Relaxed structures: Mg4Pt2GaGe

In Mg4Pt2GaGe, every Mg atom was replaced by Al or Ag. Each began in the structure of Mg4Pt2GaGe, and the atoms and the lattice relaxed within its symmetry.

Mg4Pt2GaGe (P-6m2), relaxed in r2SCAN+SOC:
{"group": "P-6m2", "cell": {"a": 4.364, "c": 8.534}, "sites": [["Ga", "1e", "2/3", "1/3", 0], ["Ge", "1f", "2/3", "1/3", 0.5], ["Mg", "2g", 0, 0, 0.3302], ["Mg", "2h", "1/3", "2/3", 0.1639], ["Pt", "1a", 0, 0, 0], ["Pt", "1d", "1/3", "2/3", 0.5]]}

Al4Pt2GaGe (P-6m2), unstable to distortion according to a learned potential, relaxed in PBEsol:
{"group": "P-6m2", "cell": {"a": 4.487, "c": 7.505}, "sites": [["Al", "2g", 0, 0, 0.3314], ["Al", "2h", "1/3", "2/3", 0.1699], ["Ga", "1e", "2/3", "1/3", 0], ["Ge", "1f", "2/3", "1/3", 0.5], ["Pt", "1a", 0, 0, 0], ["Pt", "1d", "1/3", "2/3", 0.5]]}

Al4Pt2GaGe (P-6m2), unstable to distortion according to a learned potential, relaxed in r2SCAN+SOC:
{"group": "P-6m2", "cell": {"a": 4.491, "c": 7.507}, "sites": [["Al", "2g", 0, 0, 0.3317], ["Al", "2h", "1/3", "2/3", 0.1697], ["Ga", "1e", "2/3", "1/3", 0], ["Ge", "1f", "2/3", "1/3", 0.5], ["Pt", "1a", 0, 0, 0], ["Pt", "1d", "1/3", "2/3", 0.5]]}

Ag4Pt2GaGe (P-6m2), relaxed in PBEsol:
{"group": "P-6m2", "cell": {"a": 4.293, "c": 8.568}, "sites": [["Ag", "2g", 0, 0, 0.3282], ["Ag", "2h", "1/3", "2/3", 0.1684], ["Ga", "1e", "2/3", "1/3", 0], ["Ge", "1f", "2/3", "1/3", 0.5], ["Pt", "1a", 0, 0, 0], ["Pt", "1d", "1/3", "2/3", 0.5]]}

Ag4Pt2GaGe (P-6m2), relaxed in r2SCAN+SOC:
{"group": "P-6m2", "cell": {"a": 4.3, "c": 8.765}, "sites": [["Ag", "2g", 0, 0, 0.3264], ["Ag", "2h", "1/3", "2/3", 0.1693], ["Ga", "1e", "2/3", "1/3", 0], ["Ge", "1f", "2/3", "1/3", 0.5], ["Pt", "1a", 0, 0, 0], ["Pt", "1d", "1/3", "2/3", 0.5]]}

Ag4Pt2GaGe (P-6m2), held on the lattice of Mg4Pt2GaGe, relaxed in r2SCAN:
{"group": "P-6m2", "cell": {"a": 4.369, "c": 8.54}, "sites": [["Ag", "2g", 0, 0, 0.3293], ["Ag", "2h", "1/3", "2/3", 0.1679], ["Ga", "1e", "2/3", "1/3", 0], ["Ge", "1f", "2/3", "1/3", 0.5], ["Pt", "1a", 0, 0, 0], ["Pt", "1d", "1/3", "2/3", 0.5]]}

Ag4Pt2GaGe (P-6m2), held on the lattice of Mg4Pt2GaGe, relaxed in PBEsol:
{"group": "P-6m2", "cell": {"a": 4.364, "c": 8.504}, "sites": [["Ag", "2g", 0, 0, 0.3298], ["Ag", "2h", "1/3", "2/3", 0.1674], ["Ga", "1e", "2/3", "1/3", 0], ["Ge", "1f", "2/3", "1/3", 0.5], ["Pt", "1a", 0, 0, 0], ["Pt", "1d", "1/3", "2/3", 0.5]]}

Ag4Pt2GaGe (P-6m2), held on the lattice of Mg4Pt2GaGe, relaxed in r2SCAN+SOC:
{"group": "P-6m2", "cell": {"a": 4.364, "c": 8.534}, "sites": [["Ag", "2g", 0, 0, 0.329], ["Ag", "2h", "1/3", "2/3", 0.1679], ["Ga", "1e", "2/3", "1/3", 0], ["Ge", "1f", "2/3", "1/3", 0.5], ["Pt", "1a", 0, 0, 0], ["Pt", "1d", "1/3", "2/3", 0.5]]}
